Relaxed structures from a DFT study of O on Te's site in Te (P3121)

They can include metastable forms and reference structures, such as a clean host or a free molecule. Learned potentials proposed many of the starting structures, and made any amorphous part.

A periodic cell (OTe53, charge +1, net moment 1 μB), relaxed in HSE06:
54
Lattice="-13.4167 0 0 -6.7084 -11.6192 0 -6.7084 3.8731 11.8911" pbc="T T T"
Te -9.538 -8.781 0.026
Te -14.043 -8.724 0.027
Te -11.805 -4.926 0.047
Te -13.287 -0.988 0.003
Te -18.399 -8.676 0.054
Te -7.304 -4.929 0.077
Te -16.244 -4.849 0.076
Te -5.06 -1.002 0.055
O -11.462 -0.5 0.633
Te -7.798 -7.753 2.007
Te -12.284 -7.725 1.988
Te -10.071 -3.893 2.028
Te -5.581 -3.844 2.047
Te -8.033 0.014 2.02
Te -3.312 0.016 2.012
Te -16.709 -7.665 2.055
Te -14.509 -3.871 2.054
Te -9.517 -6.721 3.935
Te -5.069 0.997 3.929
Te -18.48 -6.693 3.982
Te -13.973 -6.728 3.972
Te -16.227 -2.856 4.006
Te -11.737 -2.923 4.028
Te -7.321 -2.847 3.99
Te -9.674 1.013 3.988
Te -13.999 1.107 4.138
Te -14.03 -8.83 5.918
Te -9.55 -8.807 5.915
Te -18.539 -8.757 5.993
Te -11.774 -4.953 5.995
Te -20.726 -4.872 5.994
Te -16.273 -4.909 6.002
Te -18.466 -1.022 5.955
Te -9.595 -0.984 6.043
Te -13.976 -0.904 6.016
Te -12.19 -7.861 7.821
Te -21.242 -7.779 7.919
Te -16.65 -0.033 7.871
Te -16.772 -7.725 7.966
Te -14.534 -3.9 7.978
Te -10.023 -3.896 7.989
Te -18.991 -3.833 7.967
Te -12.236 0.082 7.997
Te -7.824 0.062 7.983
Te -22.98 -6.719 9.825
Te -13.795 -6.857 9.929
Te -18.479 -6.729 9.917
Te -16.221 -2.865 9.923
Te -20.72 -2.814 9.915
Te -18.44 0.97 9.855
Te -11.75 -2.841 9.953
Te -14.035 0.996 9.99
Te -9.462 1.106 10.003
Te -16.42 2.744 11.802

A periodic cell (OTe53), relaxed in DD-RSH-CAM:
54
Lattice="-13.4167 0 0 -6.7084 -11.6192 0 -6.7084 3.8731 11.8911" pbc="T T T"
Te -13.996 -8.813 0.026
Te -16.189 -4.859 0.02
Te -11.75 -4.948 0.036
Te -9.512 -1.026 0.038
Te -14.048 -0.86 0.393
Te -7.737 -7.741 1.929
Te -12.236 -7.758 2.019
Te -16.648 -7.684 1.98
Te -14.456 -3.853 2.032
Te -9.954 -3.905 2.009
Te -5.542 -3.84 1.961
O -13.27 0.05 2.002
Te -7.709 0.012 1.999
Te -3.349 -0.001 1.98
Te -14.11 0.915 3.61
Te -9.44 -6.766 3.922
Te -18.435 -6.687 3.917
Te -16.246 -2.836 3.947
Te -7.268 -2.822 3.941
Te -9.439 1.036 3.944
Te -13.959 -6.729 3.987
Te -11.679 -2.946 3.983
Te -5.055 1.048 3.987
Te -14.108 -1.046 5.829
Te -22.775 -8.894 5.863
Te -18.459 -8.775 5.91
Te -20.702 -4.921 5.948
Te -14.005 -8.795 6.023
Te -11.751 -4.98 5.981
Te -16.261 -4.937 5.955
Te -18.475 -1.043 5.966
Te -9.457 -0.991 5.973
Te -21.089 -7.767 7.909
Te -16.709 -7.741 7.918
Te -18.954 -3.866 7.937
Te -14.512 -3.861 7.92
Te -9.962 -3.86 7.937
Te -16.689 0.002 7.944
Te -12.318 0.001 7.853
Te -12.285 -7.713 8.024
Te -7.684 0.04 7.969
Te -14.013 1.047 9.843
Te -22.849 -6.77 9.888
Te -18.454 -6.732 9.881
Te -20.679 -2.846 9.902
Te -16.231 -2.833 9.878
Te -11.724 -2.783 9.861
Te -18.411 1.006 9.93
Te -14.047 -6.675 10.02
Te -9.378 1.127 9.96
Te -16.254 -4.933 11.88
Te -25.107 -4.801 11.876
Te -14.012 -1.028 11.863
Te -11.803 2.785 11.851

A periodic cell (OTe53, charge -1, net moment 1 μB), relaxed in DD-RSH-CAM:
54
Lattice="-13.4167 0 0 -6.7084 -11.6192 0 -6.7084 3.8731 11.8911" pbc="T T T"
Te -18.655 -9.067 0.025
Te -13.961 -8.796 0.011
Te -16.228 -4.929 0.009
Te -7.266 -4.896 0.026
Te -11.731 -4.846 0.032
Te -4.946 -1.02 0.023
Te -9.46 -1.031 0.071
Te -13.653 -0.637 0.104
O -19.376 -10.988 1.115
Te -16.819 -7.887 1.946
Te -12.183 -7.74 1.973
Te -7.734 -7.74 1.976
Te -14.47 -3.872 1.991
Te -9.942 -3.856 2.024
Te -5.49 -3.863 1.996
Te -7.679 0.031 2.022
Te -3.11 0.049 1.988
Te -18.47 -6.802 3.924
Te -13.953 -6.739 3.915
Te -9.468 -6.681 3.919
Te -16.198 -2.827 3.936
Te -4.917 1.047 3.938
Te -11.656 -2.856 3.986
Te -7.21 -2.828 3.965
Te -9.443 1.007 3.969
Te -13.997 1.12 4.053
Te -18.583 -8.893 5.93
Te -13.955 -8.818 5.896
Te -16.253 -4.915 5.941
Te -11.758 -4.928 5.95
Te -22.942 -8.777 5.966
Te -20.672 -4.915 5.964
Te -18.393 -0.994 5.967
Te -9.435 -1.036 6.001
Te -14.025 -0.898 5.97
Te -12.131 -7.745 7.832
Te -16.732 -7.772 7.875
Te -18.91 -3.851 7.937
Te -14.507 -3.817 7.913
Te -21.171 -7.712 7.964
Te -10.01 -3.901 7.977
Te -7.696 0.042 7.972
Te -16.651 0.084 7.958
Te -12.249 0.103 7.974
Te -13.984 -6.703 9.773
Te -18.402 -6.737 9.874
Te -20.66 -2.842 9.896
Te -16.204 -2.792 9.881
Te -13.973 1.105 9.932
Te -9.439 1.066 9.939
Te -22.927 -6.727 9.956
Te -11.736 -2.961 9.97
Te -18.406 1.157 9.964
Te -16.215 -4.902 11.879

A periodic cell (OTe53, charge -2), relaxed in DD-RSH-CAM:
54
Lattice="-13.4167 0 0 -6.7084 -11.6192 0 -6.7084 3.8731 11.8911" pbc="T T T"
Te -7.354 -4.874 0.029
Te -11.822 -4.756 0.017
Te -13.938 -1.026 0.033
Te -16.73 -7.739 1.918
Te -2.955 -0.067 1.909
Te -7.677 0.033 1.935
Te -12.227 -7.687 1.95
Te -7.758 -7.741 1.957
Te -14.45 -3.764 1.961
Te -5.532 -3.829 1.991
Te -10.15 -3.641 2.017
O -12.38 -0.413 3.077
Te -18.466 -6.794 3.903
Te -13.957 -6.664 3.897
Te -9.494 -6.729 3.912
Te -16.225 -2.817 3.925
Te -7.275 -2.794 3.939
Te -11.929 -2.492 3.925
Te -13.697 0.676 3.887
Te -4.858 0.989 3.86
Te -9.396 1.077 3.868
Te -11.822 -4.783 5.845
Te -18.497 -8.912 5.878
Te -22.903 -8.843 5.871
Te -13.998 -8.786 5.905
Te -16.273 -4.932 5.926
Te -7.31 -4.872 5.934
Te -9.577 -0.986 5.877
Te -5.038 -0.967 5.939
Te -14.105 -1.056 6.069
Te -21.142 -7.756 7.873
Te -16.686 -7.792 7.882
Te -12.273 -7.773 7.908
Te -14.533 -3.913 7.929
Te -18.962 -3.819 7.917
Te -10.085 -3.781 7.861
Te -7.827 0.041 7.898
Te -12.259 0.026 8.036
Te -16.769 0.121 7.984
Te -22.865 -6.704 9.824
Te -18.392 -6.785 9.86
Te -13.996 -6.778 9.915
Te -16.245 -2.87 9.887
Te -20.701 -2.767 9.858
Te -11.818 -2.832 9.868
Te -9.639 1.023 9.856
Te -18.608 1.222 9.921
Te -14.068 1.089 9.959
Te -11.776 -4.929 11.807
Te -16.226 -4.972 11.887
Te -20.697 -4.864 11.858
Te -9.569 -1.003 11.868
Te -11.672 2.805 11.868
Te -16.249 2.91 11.86

A periodic cell (OTe53, charge +2), relaxed in DD-RSH-CAM:
54
Lattice="-13.4167 0 0 -6.7084 -11.6192 0 -6.7084 3.8731 11.8911" pbc="T T T"
Te -14.059 -8.776 0.027
Te -18.373 -8.697 0.048
Te -5.12 -1.047 0.044
Te -11.838 -5.003 0.051
Te -16.243 -4.872 0.075
Te -7.306 -4.943 0.06
O -11.497 -0.569 0.627
Te -12.274 -7.748 1.984
Te -7.757 -7.743 1.96
Te -10.033 -3.96 2.023
Te -14.473 -3.864 2.046
Te -5.546 -3.831 2.029
Te -8.067 -0.004 2.028
Te -3.375 0.017 2
Te -16.653 -7.644 2.055
Te -9.495 -6.663 3.845
Te -5.143 0.99 3.935
Te -13.978 -6.703 3.961
Te -18.449 -6.613 3.966
Te -11.726 -2.957 4.026
Te -16.234 -2.812 3.984
Te -7.323 -2.834 3.973
Te -9.704 1.05 3.997
Te -14.311 1.28 4.364
Te -22.892 -8.852 5.903
Te -14.08 -8.852 5.92
Te -18.456 -8.662 6.037
Te -11.771 -5.002 5.985
Te -20.713 -4.896 5.979
Te -16.247 -4.883 5.98
Te -18.51 -1.079 5.957
Te -9.614 -0.992 6.05
Te -14.029 -0.927 6.083
Te -12.22 -7.887 7.828
Te -16.671 -0.072 7.893
Te -21.091 -7.749 7.988
Te -16.697 -7.682 7.987
Te -14.474 -3.85 7.955
Te -9.966 -3.906 7.982
Te -18.961 -3.844 7.963
Te -7.811 0.048 7.992
Te -12.178 0.068 7.99
Te -22.954 -6.701 9.802
Te -13.775 -6.819 9.945
Te -18.513 -6.698 9.92
Te -20.725 -2.822 9.914
Te -16.219 -2.826 9.897
Te -11.725 -2.832 9.945
Te -18.491 0.959 9.865
Te -14.034 1.011 9.978
Te -9.477 1.117 10
Te -16.455 2.714 11.789
Te -16.227 -4.927 11.881
Te -20.006 2.858 11.88

A periodic cell (OTe53, charge +1, net moment 1 μB), relaxed in DD-RSH-CAM:
54
Lattice="-13.4167 0 0 -6.7084 -11.6192 0 -6.7084 3.8731 11.8911" pbc="T T T"
Te -14.052 -8.754 0.03
Te -9.551 -8.798 0.028
Te -18.421 -8.662 0.043
Te -11.817 -4.957 0.056
Te -16.258 -4.866 0.079
Te -7.316 -4.925 0.069
Te -5.071 -1.025 0.056
O -11.484 -0.551 0.592
Te -12.256 -7.73 1.987
Te -7.784 -7.747 2.013
Te -14.484 -3.867 2.05
Te -10.043 -3.911 2.03
Te -5.56 -3.836 2.041
Te -8.012 0.009 2.017
Te -3.303 0.02 2.023
Te -16.69 -7.664 2.051
Te -9.537 -6.696 3.936
Te -5.09 1.014 3.943
Te -18.485 -6.672 3.98
Te -13.978 -6.709 3.969
Te -11.741 -2.931 4.036
Te -16.245 -2.846 4
Te -7.328 -2.827 3.988
Te -9.649 1.049 3.99
Te -14.058 1.145 4.166
Te -14.021 -8.845 5.92
Te -9.584 -8.824 5.941
Te -18.561 -8.776 5.992
Te -11.782 -4.988 6.001
Te -20.736 -4.893 5.994
Te -16.289 -4.928 6.006
Te -18.472 -1.049 5.962
Te -9.588 -0.994 6.04
Te -13.988 -0.917 6.02
Te -12.141 -7.849 7.821
Te -21.218 -7.778 7.934
Te -16.612 -0.041 7.866
Te -16.746 -7.729 7.964
Te -14.515 -3.902 7.981
Te -9.992 -3.891 7.989
Te -18.968 -3.838 7.966
Te -12.195 0.073 7.981
Te -7.803 0.062 7.991
Te -22.987 -6.704 9.842
Te -13.811 -6.822 9.937
Te -18.487 -6.717 9.914
Te -20.729 -2.804 9.915
Te -16.232 -2.845 9.921
Te -11.754 -2.8 9.939
Te -18.461 0.99 9.858
Te -14.049 1.036 9.982
Te -9.482 1.127 10
Te -16.436 2.707 11.781
Te -19.985 2.873 11.877

A periodic cell (OTe53, charge -2), relaxed in HSE06:
54
Lattice="-13.4167 0 0 -6.7084 -11.6192 0 -6.7084 3.8731 11.8911" pbc="T T T"
Te -13.987 -8.802 0.026
Te -9.51 -8.797 0.033
Te -16.258 -4.9 0.026
Te -7.288 -4.9 0.061
Te -11.766 -4.82 0.058
Te -9.467 -1.033 0.111
Te -4.861 -0.972 0.088
Te -13.68 -0.659 0.099
O -19.111 -11.149 0.932
Te -16.916 -7.947 1.935
Te -7.747 -7.794 2.015
Te -12.241 -7.748 1.984
Te -14.525 -3.867 2.007
Te -5.544 -3.89 2.028
Te -7.692 -0.004 2.037
Te -10.045 -3.849 2.067
Te -2.954 0.086 2.109
Te -18.526 -6.91 3.941
Te -13.992 -6.797 3.929
Te -13.8 0.853 3.901
Te -9.471 -6.785 3.969
Te -7.243 -2.899 4
Te -16.217 -2.849 3.969
Te -11.755 -2.838 4.015
Te -9.476 0.932 3.957
Te -4.865 1.018 3.97
Te -18.711 -9.011 5.884
Te -14.011 -8.836 5.905
Te -22.972 -8.797 6.011
Te -20.709 -4.95 5.996
Te -16.278 -4.906 5.964
Te -11.809 -4.915 5.965
Te -18.399 -0.965 5.999
Te -14.066 -0.971 5.978
Te -9.483 -1.044 6.016
Te -16.857 -7.85 7.859
Te -12.26 -7.748 7.859
Te -14.569 -3.826 7.94
Te -21.236 -7.755 7.986
Te -18.983 -3.878 7.96
Te -10.103 -3.921 7.995
Te -7.778 0.026 7.983
Te -16.708 0.077 8.005
Te -12.342 0.066 7.974
Te -14.074 -6.744 9.766
Te -18.399 -6.812 9.912
Te -20.697 -2.887 9.92
Te -16.236 -2.853 9.925
Te -22.936 -6.772 9.98
Te -11.8 -2.953 9.974
Te -18.454 1.129 9.972
Te -14 1.056 9.966
Te -9.486 1.054 9.959
Te -11.973 -5.213 11.881

A periodic cell (OTe53, charge -2), relaxed in DD-RSH-CAM:
54
Lattice="-13.4167 0 0 -6.7084 -11.6192 0 -6.7084 3.8731 11.8911" pbc="T T T"
Te -13.995 -8.816 0.032
Te -9.512 -8.814 0.036
Te -2.867 -4.925 0.023
Te -11.774 -4.852 0.065
Te -7.294 -4.919 0.057
Te -9.482 -1.041 0.118
Te -4.9 -0.997 0.078
Te -13.692 -0.651 0.096
O -19.153 -11.101 0.91
Te -16.887 -7.934 1.937
Te -12.211 -7.756 1.992
Te -7.708 -7.796 2.017
Te -14.509 -3.881 2.004
Te -5.524 -3.884 2.029
Te -7.668 0.002 2.041
Te -10.011 -3.86 2.069
Te -2.947 0.084 2.097
Te -18.525 -6.883 3.944
Te -14.001 -6.782 3.929
Te -13.805 0.859 3.89
Te -9.469 -6.772 3.97
Te -7.254 -2.872 3.998
Te -16.226 -2.842 3.965
Te -11.755 -2.842 4.011
Te -9.476 0.959 3.962
Te -4.881 1.032 3.978
Te -18.727 -9.027 5.886
Te -14.023 -8.859 5.905
Te -22.98 -8.824 6.013
Te -20.712 -4.967 5.99
Te -11.811 -4.958 5.97
Te -16.293 -4.932 5.968
Te -9.495 -1.06 6.018
Te -18.42 -0.995 6.002
Te -14.078 -1.002 5.968
Te -16.838 -7.839 7.862
Te -12.218 -7.755 7.859
Te -14.543 -3.829 7.945
Te -21.212 -7.754 7.985
Te -18.964 -3.876 7.963
Te -10.073 -3.917 7.996
Te -7.766 0.022 7.99
Te -16.683 0.071 8.002
Te -12.335 0.064 7.973
Te -14.077 -6.71 9.756
Te -18.411 -6.786 9.912
Te -20.706 -2.861 9.924
Te -16.24 -2.834 9.927
Te -22.94 -6.744 9.983
Te -11.797 -2.923 9.972
Te -18.455 1.137 9.98
Te -14.018 1.088 9.965
Te -9.512 1.074 9.959
Te -11.997 -5.232 11.879
